Computed properties of Mo2RuPtSi2 (P21/c)

This crystal was modelled from MoCoSi (Pnma) by replacing Co by Ru, then making a 2 + 2 superlattice of Ru and Pt (010) planes (on the ordered crystal's own axes).

Structure relaxed by r2SCAN in our DFT code. Relaxed separately: the hybrid HSE06 (our DFT code) and the machine-learned potential PET-MAD-S 1.6.

Computing times, on virtual CPUs of a shared AMD EPYC server
Method | k-points | One run
r2SCAN (our DFT code) | 5×5×4 | 2.2 min on 2 CPUs
r2SCAN (VASP) | 5×5×4 | not given
r2SCAN+SOC (our DFT code) | 5×5×4 | 2.2 min on 6 CPUs
HSE06 (our DFT code) | 5×5×4 | 1.8 min on 12 CPUs
HISS (our DFT code) | 5×5×4 | 1.9 min on 12 CPUs
PET-MAD-S 1.6 | n/a | under 1 s on 1 CPU
One run is the wall time to compute the 24-atom cell from scratch, at fixed geometry with those k-points, plus any analysis of its bands, orbitals and charges, which differs between methods.

HSE06 tends to make a metal's bands too wide and its moments too large, so a GGA is often nearer to measurement. The density of states is a broadened average over interpolated bands, and can be 20% or more from the value at the Fermi level itself.

data_Mo2RuPtSi2
_symmetry_space_group_name_H-M 'P21/c'
_symmetry_Int_Tables_number 14
_cell_length_a 7.69
_cell_length_b 7.147
_cell_length_c 6.186
_cell_angle_alpha 90
_cell_angle_beta 90.16
_cell_angle_gamma 90
loop_
_atom_site_label
_atom_site_fract_x
_atom_site_fract_y
_atom_site_fract_z
Si1 0.6281 0.382 0.2464
Si2 0.1218 0.3761 0.2384
Pt1 0.6254 0.0658 0.353
Ru1 0.1255 0.0611 0.3553
Mo1 0.3692 0.17 0.0238
Mo2 0.8802 0.1736 0.0313

Property | r2SCAN | HSE06 | PET-MAD-S 1.6
Formation energy (eV/atom) | −0.466 | −0.520 | −0.447
Volume per atom (Å³) | 14.17 | 14.01 | 14.11
Bulk modulus (GPa) | n/a | n/a | 227
Density of states within 0.4 eV of E_F (states/eV per atom) | 0.70 | 0.47 | n/a

It has no band gap in r2SCAN, and the states at the Fermi level are mainly Mo d. It has none in HSE06 either.

At 0 K, PET-MAD-S 1.6 finds no imaginary vibration in a supercell of 48 atoms.